Relaxed structures: Pt8GeSi7

Biaxial strain was applied to Pt8GeSi7 in the (001) plane. Positive strain is tensile. Indices refer to the conventional cell of the ordered crystal (Pm). The atoms and the rest of the lattice relaxed, so that the only stress is the imposed one.

Pt8GeSi7 (Pm), relaxed in PBE (VASP):
{"group": "Pm", "cell": {"a": 6.024, "b": 3.636, "c": 11.373, "beta": 90.13}, "sites": [["Ge", "1a", 0.9101, 0, 0.6588], ["Pt", "1a", 0.1956, 0, 0.0038], ["Pt", "1a", 0.2052, 0, 0.5005], ["Pt", "1a", 0.304, 0, 0.7564], ["Pt", "1a", 0.3074, 0, 0.2515], ["Pt", "1b", 0.6796, 0.5, 0.7548], ["Pt", "1b", 0.696, 0.5, 0.244], ["Pt", "1b", 0.8037, 0.5, 0.4914], ["Pt", "1b", 0.8077, 0.5, 0.9988], ["Si", "1a", 0.5828, 0, 0.9115], ["Si", "1a", 0.5842, 0, 0.4082], ["Si", "1a", 0.9193, 0, 0.1603], ["Si", "1b", 0.0808, 0.5, 0.8412], ["Si", "1b", 0.0863, 0.5, 0.3384], ["Si", "1b", 0.4173, 0.5, 0.0894], ["Si", "1b", 0.42, 0.5, 0.5911]]}

Pt8GeSi7 (Pm), -2.4% biaxial strain in the (001) plane, relaxed in PBE (VASP):
{"group": "Pm", "cell": {"a": 5.879, "b": 3.549, "c": 11.691, "beta": 90.28}, "sites": [["Ge", "1a", 0.9095, 0, 0.6578], ["Pt", "1a", 0.1946, 0, 0.0019], ["Pt", "1a", 0.2056, 0, 0.5001], ["Pt", "1a", 0.3021, 0, 0.7564], ["Pt", "1a", 0.3088, 0, 0.2504], ["Pt", "1b", 0.6796, 0.5, 0.7584], ["Pt", "1b", 0.6965, 0.5, 0.2445], ["Pt", "1b", 0.8054, 0.5, 0.4905], ["Pt", "1b", 0.8079, 0.5, 0.0003], ["Si", "1a", 0.5795, 0, 0.9129], ["Si", "1a", 0.5818, 0, 0.4083], ["Si", "1a", 0.923, 0, 0.1602], ["Si", "1b", 0.0761, 0.5, 0.8405], ["Si", "1b", 0.0856, 0.5, 0.3372], ["Si", "1b", 0.419, 0.5, 0.089], ["Si", "1b", 0.4252, 0.5, 0.5915]]}

Pt8GeSi7 (Pm), -1.2% biaxial strain in the (001) plane, relaxed in PBE (VASP):
{"group": "Pm", "cell": {"a": 5.952, "b": 3.592, "c": 11.517, "beta": 90.19}, "sites": [["Ge", "1a", 0.91, 0, 0.6584], ["Pt", "1a", 0.1951, 0, 0.003], ["Pt", "1a", 0.2051, 0, 0.5002], ["Pt", "1a", 0.3032, 0, 0.7565], ["Pt", "1a", 0.3082, 0, 0.2508], ["Pt", "1b", 0.6796, 0.5, 0.7565], ["Pt", "1b", 0.6962, 0.5, 0.2443], ["Pt", "1b", 0.8046, 0.5, 0.4911], ["Pt", "1b", 0.808, 0.5, 0.9996], ["Si", "1a", 0.5812, 0, 0.9122], ["Si", "1a", 0.583, 0, 0.4084], ["Si", "1a", 0.9211, 0, 0.1604], ["Si", "1b", 0.0783, 0.5, 0.8407], ["Si", "1b", 0.0859, 0.5, 0.3377], ["Si", "1b", 0.4183, 0.5, 0.089], ["Si", "1b", 0.4223, 0.5, 0.5912]]}

Pt8GeSi7 (Pm), +1.2% biaxial strain in the (001) plane, relaxed in PBE (VASP):
{"group": "Pm", "cell": {"a": 6.096, "b": 3.68, "c": 11.25, "beta": 90.08}, "sites": [["Ge", "1a", 0.91, 0, 0.659], ["Pt", "1a", 0.196, 0, 0.0045], ["Pt", "1a", 0.2056, 0, 0.5009], ["Pt", "1a", 0.3046, 0, 0.7565], ["Pt", "1a", 0.3067, 0, 0.2521], ["Pt", "1b", 0.6794, 0.5, 0.7533], ["Pt", "1b", 0.6961, 0.5, 0.2436], ["Pt", "1b", 0.8027, 0.5, 0.4915], ["Pt", "1b", 0.8074, 0.5, 0.9979], ["Si", "1a", 0.5842, 0, 0.9107], ["Si", "1a", 0.5852, 0, 0.4079], ["Si", "1a", 0.9178, 0, 0.1598], ["Si", "1b", 0.0832, 0.5, 0.8419], ["Si", "1b", 0.0869, 0.5, 0.3393], ["Si", "1b", 0.4161, 0.5, 0.09], ["Si", "1b", 0.4182, 0.5, 0.5912]]}

Pt8GeSi7 (Pm), +2.4% biaxial strain in the (001) plane, relaxed in PBE (VASP):
{"group": "Pm", "cell": {"a": 6.169, "b": 3.723, "c": 11.131, "beta": 90.04}, "sites": [["Ge", "1a", 0.9096, 0, 0.6591], ["Pt", "1a", 0.1964, 0, 0.005], ["Pt", "1a", 0.2063, 0, 0.5014], ["Pt", "1a", 0.305, 0, 0.7567], ["Pt", "1a", 0.306, 0, 0.2525], ["Pt", "1b", 0.6791, 0.5, 0.7519], ["Pt", "1b", 0.6964, 0.5, 0.2433], ["Pt", "1b", 0.8014, 0.5, 0.4915], ["Pt", "1b", 0.807, 0.5, 0.9969], ["Si", "1a", 0.5858, 0, 0.9097], ["Si", "1a", 0.5861, 0, 0.4074], ["Si", "1a", 0.9163, 0, 0.1592], ["Si", "1b", 0.0857, 0.5, 0.8428], ["Si", "1b", 0.0878, 0.5, 0.3404], ["Si", "1b", 0.4148, 0.5, 0.0908], ["Si", "1b", 0.4163, 0.5, 0.5913]]}

Pt8GeSi7 (Pm), +2.4% biaxial strain in the (001) plane, other dimensions held, relaxed in PBE (VASP):
{"group": "Pm", "cell": {"a": 6.169, "b": 3.723, "c": 11.373, "beta": 90.13}, "sites": [["Ge", "1a", 0.909, 0, 0.6578], ["Pt", "1a", 0.1981, 0, 0.007], ["Pt", "1a", 0.2089, 0, 0.5032], ["Pt", "1a", 0.3021, 0, 0.7594], ["Pt", "1a", 0.3052, 0, 0.2542], ["Pt", "1b", 0.6786, 0.5, 0.7517], ["Pt", "1b", 0.6981, 0.5, 0.241], ["Pt", "1b", 0.8008, 0.5, 0.4889], ["Pt", "1b", 0.8063, 0.5, 0.9957], ["Si", "1a", 0.585, 0, 0.9092], ["Si", "1a", 0.5853, 0, 0.4069], ["Si", "1a", 0.9176, 0, 0.1586], ["Si", "1b", 0.0834, 0.5, 0.843], ["Si", "1b", 0.0876, 0.5, 0.3403], ["Si", "1b", 0.4158, 0.5, 0.0911], ["Si", "1b", 0.4182, 0.5, 0.592]]}
